Relaxed structures: PbSnHf2O6

In PbSnHf2O6, every Hf atom was replaced by Ti, Zr or Nb. Each began in the structure of PbSnHf2O6, and the atoms and the lattice relaxed within its symmetry.

PbSnHf2O6 (P4/mmm), unstable to distortion according to a learned potential, relaxed in LDA (SIESTA):
{"group": "P4/mmm", "cell": {"a": 4.073, "c": 8.147}, "sites": [["Hf", "2g", 0, 0, 0.2507], ["O", "1a", 0, 0, 0], ["O", "1b", 0, 0, 0.5], ["O", "4i", 0, 0.5, 0.2512], ["Pb", "1c", 0.5, 0.5, 0], ["Sn", "1d", 0.5, 0.5, 0.5]]}

PbSnZr2O6 (P4/mmm), unstable to distortion according to a learned potential, relaxed in LDA (SIESTA):
{"group": "P4/mmm", "cell": {"a": 4.11, "c": 8.22}, "sites": [["O", "1a", 0, 0, 0], ["O", "1b", 0, 0, 0.5], ["O", "4i", 0, 0.5, 0.2513], ["Pb", "1c", 0.5, 0.5, 0], ["Sn", "1d", 0.5, 0.5, 0.5], ["Zr", "2g", 0, 0, 0.2507]]}

PbSnNb2O6 (P4/mmm), unstable to distortion according to a learned potential, relaxed in LDA (SIESTA):
{"group": "P4/mmm", "cell": {"a": 4.013, "c": 8.014}, "sites": [["Nb", "2g", 0, 0, 0.2508], ["O", "1a", 0, 0, 0], ["O", "1b", 0, 0, 0.5], ["O", "4i", 0, 0.5, 0.2509], ["Pb", "1c", 0.5, 0.5, 0], ["Sn", "1d", 0.5, 0.5, 0.5]]}

PbSnTi2O6 (P4/mmm), held on the lattice of PbSnHf2O6, relaxed in PBEsol (VASP):
{"group": "P4/mmm", "cell": {"a": 4.101, "c": 8.201}, "sites": [["O", "1a", 0, 0, 0], ["O", "1b", 0, 0, 0.5], ["O", "4i", 0, 0.5, 0.2526], ["Pb", "1c", 0.5, 0.5, 0], ["Sn", "1d", 0.5, 0.5, 0.5], ["Ti", "2g", 0, 0, 0.252]]}

PbSnTi2O6 (P4/mmm), held on the lattice of PbSnHf2O6, relaxed in LDA (SIESTA):
{"group": "P4/mmm", "cell": {"a": 4.074, "c": 8.147}, "sites": [["O", "1a", 0, 0, 0], ["O", "1b", 0, 0, 0.5], ["O", "4i", 0, 0.5, 0.2524], ["Pb", "1c", 0.5, 0.5, 0], ["Sn", "1d", 0.5, 0.5, 0.5], ["Ti", "2g", 0, 0, 0.2519]]}
